Relaxed structures: GeO2

In GeO2, every O atom was replaced by S, Se or Te. Each began in the structure of GeO2, and the atoms and the lattice relaxed within its symmetry.

GeO2 (Pbcn), relaxed in SG4 (VASP):
{"group": "Pbcn", "cell": {"a": 4.324, "b": 5.34, "c": 4.785}, "sites": [["Ge", "4c", 0, 0.1587, 0.75], ["O", "8d", 0.2325, 0.112, 0.0787]]}

GeS2 (Ibam), relaxed in r2SCAN (our DFT code) (doubtful: it relaxed to a cell whose proportions differ from the given one's by over 8%):
{"group": "Ibam", "cell": {"a": 6.43, "b": 8.97, "c": 5.885}, "sites": [["Ge", "4a", 0, 0, 0.25], ["S", "8j", 0.1901, 0.1277, 0]]}

GeS2 (Ibam), relaxed in HISS (our DFT code) (doubtful: it relaxed to a cell whose proportions differ from the given one's by over 8%):
{"group": "Ibam", "cell": {"a": 7.089, "b": 9.193, "c": 5.866}, "sites": [["Ge", "4a", 0, 0, 0.25], ["S", "8j", 0.1664, 0.1255, 0]]}

GeSe2 (Pbcn), unstable to distortion according to a learned potential, relaxed in HISS (our DFT code):
{"group": "Pbcn", "cell": {"a": 5.841, "b": 6.838, "c": 7.336}, "sites": [["Ge", "4c", 0, 0.1147, 0.75], ["Se", "8d", 0.1499, 0.3878, 0.5224]]}

GeSe2 (Pbcn), unstable to distortion according to a learned potential, relaxed in HSE06 (our DFT code):
{"group": "Pbcn", "cell": {"a": 5.763, "b": 6.892, "c": 7.38}, "sites": [["Ge", "4c", 0, 0.1088, 0.75], ["Se", "8d", 0.1534, 0.3875, 0.523]]}

GeTe2 (Pbcn), relaxed in PBEsol (our DFT code):
{"group": "Pbcn", "cell": {"a": 5.924, "b": 7.495, "c": 7.791}, "sites": [["Ge", "4c", 0, 0.0894, 0.75], ["Te", "8d", 0.1748, 0.3721, 0.5282]]}

GeTe2 (Pbcn), relaxed in LDA (GPAW):
{"group": "Pbcn", "cell": {"a": 5.853, "b": 7.435, "c": 7.708}, "sites": [["Ge", "4c", 0, 0.0885, 0.75], ["Te", "8d", 0.1752, 0.3714, 0.5286]]}

GeTe2 (Pbcn), relaxed in SG4 (VASP) (doubtful: it relaxed to a cell whose proportions differ from the given one's by over 8%):
{"group": "Pbcn", "cell": {"a": 6.137, "b": 7.108, "c": 7.409}, "sites": [["Ge", "4c", 0, 0.0493, 0.75], ["Te", "8d", 0.1653, 0.3592, 0.5158]]}

GeTe2 (Pbcn), relaxed in HISS (our DFT code):
{"group": "Pbcn", "cell": {"a": 6.095, "b": 7.65, "c": 7.934}, "sites": [["Ge", "4c", 0, 0.1193, 0.75], ["Te", "8d", 0.1714, 0.3863, 0.5297]]}

GeTe2 (Pbcn), relaxed in HSE06 (our DFT code):
{"group": "Pbcn", "cell": {"a": 6.058, "b": 7.635, "c": 7.962}, "sites": [["Ge", "4c", 0, 0.1122, 0.75], ["Te", "8d", 0.1734, 0.3841, 0.5298]]}
